Relaxed structures: VO2

Shear strain was applied to VO2 between [001] and [100]. The strain is the decrease of the right angle between them, in hundredths of a radian. Only the atoms relaxed in the strained cells.

VO2 (Pnma), spin-polarized, relaxed in BEEF-vdW (VASP):
{"group": "Pnma", "cell": {"a": 9.421, "b": 2.872, "c": 4.885}, "sites": [["O", "4c", 0.0243, 0.75, 0.2103], ["O", "4c", 0.2323, 0.75, 0.8754], ["V", "4c", 0.1382, 0.25, 0.0909]]}

VO2 (Pnma), +1.8% shear strain between [001] and [100], spin-polarized, relaxed in r2SCAN (our DFT code):
{"group": "P2_1/m", "cell": {"a": 4.808, "b": 2.835, "c": 9.286, "beta": 91.03}, "sites": [["O", "2e", 0.1208, 0.75, 0.7665], ["O", "2e", 0.2113, 0.25, 0.0242], ["O", "2e", 0.2859, 0.25, 0.5198], ["O", "2e", 0.3816, 0.75, 0.268], ["V", "2e", 0.09, 0.75, 0.138], ["V", "2e", 0.4035, 0.75, 0.6362]]}

VO2 (Pnma), +1.8% shear strain between [001] and [100], spin-polarized, relaxed in PBEsol (our DFT code):
{"group": "P2_1/m", "cell": {"a": 4.803, "b": 2.811, "c": 9.259, "beta": 91.03}, "sites": [["O", "2e", 0.1309, 0.75, 0.7678], ["O", "2e", 0.2114, 0.25, 0.0241], ["O", "2e", 0.2859, 0.25, 0.5198], ["O", "2e", 0.3715, 0.75, 0.269], ["V", "2e", 0.0809, 0.75, 0.1379], ["V", "2e", 0.4126, 0.75, 0.6362]]}

VO2 (Pnma), +1.8% shear strain between [001] and [100], spin-polarized, relaxed in BEEF-vdW (VASP):
{"group": "P2_1/m", "cell": {"a": 4.886, "b": 2.872, "c": 9.419, "beta": 91.03}, "sites": [["O", "2e", 0.1261, 0.75, 0.7671], ["O", "2e", 0.2088, 0.25, 0.0261], ["O", "2e", 0.2883, 0.25, 0.5225], ["O", "2e", 0.376, 0.75, 0.2683], ["V", "2e", 0.0872, 0.75, 0.1389], ["V", "2e", 0.4063, 0.75, 0.6374]]}

VO2 (Pnma), +1.8% shear strain between [001] and [100], spin-polarized, relaxed in HSE06 (our DFT code):
{"group": "P2_1/m", "cell": {"a": 4.821, "b": 2.847, "c": 9.385, "beta": 91.03}, "sites": [["O", "2e", 0.163, 0.75, 0.7713], ["O", "2e", 0.1986, 0.25, 0.0358], ["O", "2e", 0.2981, 0.25, 0.5315], ["O", "2e", 0.3394, 0.75, 0.272], ["V", "2e", 0.0468, 0.75, 0.1386], ["V", "2e", 0.4468, 0.75, 0.6374]]}

VO2 (Pnma), +1.8% shear strain between [001] and [100], spin-polarized, relaxed in HISS (our DFT code):
{"group": "P2_1/m", "cell": {"a": 4.788, "b": 2.85, "c": 9.369, "beta": 91.03}, "sites": [["O", "2e", 0.1744, 0.75, 0.7728], ["O", "2e", 0.1943, 0.25, 0.0384], ["O", "2e", 0.3024, 0.25, 0.5343], ["O", "2e", 0.3279, 0.75, 0.2732], ["V", "2e", 0.0331, 0.75, 0.1383], ["V", "2e", 0.4605, 0.75, 0.6374]]}

VO2 (Pnma), +3.6% shear strain between [001] and [100], spin-polarized, relaxed in PBEsol (our DFT code):
{"group": "P2_1/m", "cell": {"a": 4.804, "b": 2.811, "c": 9.261, "beta": 92.06}, "sites": [["O", "2e", 0.1328, 0.75, 0.7673], ["O", "2e", 0.21, 0.25, 0.0263], ["O", "2e", 0.2847, 0.25, 0.5178], ["O", "2e", 0.3721, 0.75, 0.2696], ["V", "2e", 0.0771, 0.75, 0.1388], ["V", "2e", 0.41, 0.75, 0.6354]]}

VO2 (Pnma), +3.6% shear strain between [001] and [100], spin-polarized, relaxed in BEEF-vdW (VASP):
{"group": "P2_1/m", "cell": {"a": 4.887, "b": 2.872, "c": 9.42, "beta": 92.06}, "sites": [["O", "2e", 0.1277, 0.75, 0.7665], ["O", "2e", 0.2073, 0.25, 0.028], ["O", "2e", 0.287, 0.25, 0.5209], ["O", "2e", 0.3766, 0.75, 0.2689], ["V", "2e", 0.0832, 0.75, 0.1396], ["V", "2e", 0.4036, 0.75, 0.6367]]}

VO2 (Pnma), +3.6% shear strain between [001] and [100], spin-polarized, relaxed in HSE06 (our DFT code):
{"group": "P2_1/m", "cell": {"a": 4.822, "b": 2.847, "c": 9.386, "beta": 92.06}, "sites": [["O", "2e", 0.1641, 0.75, 0.771], ["O", "2e", 0.1968, 0.25, 0.0379], ["O", "2e", 0.2966, 0.25, 0.5293], ["O", "2e", 0.3405, 0.75, 0.2723], ["V", "2e", 0.0435, 0.75, 0.1391], ["V", "2e", 0.4437, 0.75, 0.6367]]}

VO2 (Pnma), +3.6% shear strain between [001] and [100], spin-polarized, relaxed in HISS (our DFT code):
{"group": "P2_1/m", "cell": {"a": 4.788, "b": 2.85, "c": 9.37, "beta": 92.06}, "sites": [["O", "2e", 0.1751, 0.75, 0.7725], ["O", "2e", 0.1927, 0.25, 0.0403], ["O", "2e", 0.3007, 0.25, 0.5321], ["O", "2e", 0.3295, 0.75, 0.2733], ["V", "2e", 0.0302, 0.75, 0.1388], ["V", "2e", 0.4571, 0.75, 0.6368]]}

VO2 (Pnma), +5.4% shear strain between [001] and [100], spin-polarized, relaxed in r2SCAN (our DFT code):
{"group": "P2_1/m", "cell": {"a": 4.809, "b": 2.835, "c": 9.289, "beta": 93.09}, "sites": [["O", "2e", 0.1252, 0.75, 0.7653], ["O", "2e", 0.2081, 0.25, 0.0288], ["O", "2e", 0.2835, 0.25, 0.5159], ["O", "2e", 0.3821, 0.75, 0.2696], ["V", "2e", 0.0818, 0.75, 0.1399], ["V", "2e", 0.3987, 0.75, 0.6345]]}

VO2 (Pnma), +5.4% shear strain between [001] and [100], spin-polarized, relaxed in PBEsol (our DFT code):
{"group": "P2_1/m", "cell": {"a": 4.805, "b": 2.811, "c": 9.262, "beta": 93.09}, "sites": [["O", "2e", 0.1352, 0.75, 0.7668], ["O", "2e", 0.2084, 0.25, 0.0286], ["O", "2e", 0.2836, 0.25, 0.5159], ["O", "2e", 0.3721, 0.75, 0.2703], ["V", "2e", 0.0726, 0.75, 0.1396], ["V", "2e", 0.4079, 0.75, 0.6346]]}

VO2 (Pnma), +5.4% shear strain between [001] and [100], spin-polarized, relaxed in BEEF-vdW (VASP):
{"group": "P2_1/m", "cell": {"a": 4.888, "b": 2.872, "c": 9.422, "beta": 93.09}, "sites": [["O", "2e", 0.1305, 0.75, 0.7663], ["O", "2e", 0.2056, 0.25, 0.0301], ["O", "2e", 0.2857, 0.25, 0.5193], ["O", "2e", 0.376, 0.75, 0.2697], ["V", "2e", 0.0786, 0.75, 0.1404], ["V", "2e", 0.4016, 0.75, 0.6361]]}

VO2 (Pnma), +5.4% shear strain between [001] and [100], spin-polarized, relaxed in HSE06 (our DFT code):
{"group": "P2_1/m", "cell": {"a": 4.823, "b": 2.847, "c": 9.388, "beta": 93.09}, "sites": [["O", "2e", 0.1658, 0.75, 0.7707], ["O", "2e", 0.195, 0.25, 0.04], ["O", "2e", 0.2952, 0.25, 0.5273], ["O", "2e", 0.3411, 0.75, 0.2726], ["V", "2e", 0.0395, 0.75, 0.1397], ["V", "2e", 0.4413, 0.75, 0.6361]]}

VO2 (Pnma), +5.4% shear strain between [001] and [100], spin-polarized, relaxed in HISS (our DFT code):
{"group": "P2_1/m", "cell": {"a": 4.789, "b": 2.85, "c": 9.372, "beta": 93.09}, "sites": [["O", "2e", 0.1755, 0.75, 0.7722], ["O", "2e", 0.1911, 0.25, 0.0422], ["O", "2e", 0.2991, 0.25, 0.5297], ["O", "2e", 0.3316, 0.75, 0.2732], ["V", "2e", 0.0276, 0.75, 0.1392], ["V", "2e", 0.4535, 0.75, 0.6362]]}
